Orthorhombic Pt4SeS3O16 from first principles

This crystal was built from NiSeO4 (Cmcm) by replacing Ni by Pt, then replacing 75% of the Se by S in an ordered pattern.

Method
Our DFT code relaxed the cell in HSE06, with our DFT code's soft PAW datasets, plane waves to 420 eV, Gaussian smearing of 0.02 eV. A copy was also relaxed with r2SCAN (our DFT code).

Computing times, on virtual CPUs of a shared AMD EPYC server
Method | k-points | One run
HSE06 (our DFT code) | 4×4×4 | 3.8 min on 4 CPUs
r2SCAN (our DFT code) | 4×4×4 | 2.2 min on 1 CPU
r2SCAN+D3(BJ) (our DFT code) | 4×4×4 | 96 s on 1 CPU
mBEEF (VASP) | 4×4×4 | not given
PBE0-1/3 (our DFT code) | 3×3×3 | 4.8 min on 2 CPUs
One run is the wall time to compute the 24-atom cell from scratch, at fixed geometry with those k-points, plus any analysis of its bands, orbitals and charges, which differs between methods. Semilocal runs correct the energies, forces and stresses of PBE0-1/3 (our DFT code) for a coarse k-mesh, and a single run's time leaves them out.

A machine-learned potential finds that this structure, once disturbed, distorts and gains at least 29 meV per atom. Spin-orbit coupling is left out of the properties listed below, though the crystal holds Pt. The formation energy's elemental references include the S8 molecule.

Structure
data_Pt4SeS3O16
_symmetry_space_group_name_H-M 'Imm2'
_symmetry_Int_Tables_number 44
_cell_length_a 6.441
_cell_length_b 12.553
_cell_length_c 6.937
_cell_angle_alpha 90
_cell_angle_beta 90
_cell_angle_gamma 90
loop_
_atom_site_label
_atom_site_fract_x
_atom_site_fract_y
_atom_site_fract_z
O1 0 0.0985 0.2857
O2 0 0.3919 0.2816
O3 0 0.1515 0.7168
O4 0 0.3479 0.7114
O5 0.3113 0 0.4519
O6 0.1872 0 0.9527
O7 0.1891 0.2498 0.0458
Pt1 0 0.3746 0.9997
Pt2 0 0.1258 0.001
S1 0 0 0.4075
Se1 0 0.5 0.4238
S2 0 0.2486 0.5919

Properties
Method | Band gap (eV) | Formation energy (eV/atom) | Volume per atom (Å³) | Harmonic-mean electron mass (m_e)
HSE06 | 1.61 | −0.513 | 11.68 | n/a
r2SCAN | 0.38 | −0.628 | 11.74 | 0.649

In HSE06 the gap is nearly direct in this ordered cell. PBE0-1/3 typically makes a semiconductor's gap 1.1 eV too wide. The hybrid PBE0-1/3 in our DFT code disagrees on the band gap, giving 3.17 eV. The machine-learned potential SevenNet-0 disagrees on the volume per atom, giving 13.28 Å³.

Stability
At 0 K, the machine-learned potential SevenNet-0 finds it unstable, with imaginary vibration at the zone centre (down to 203i cm⁻¹).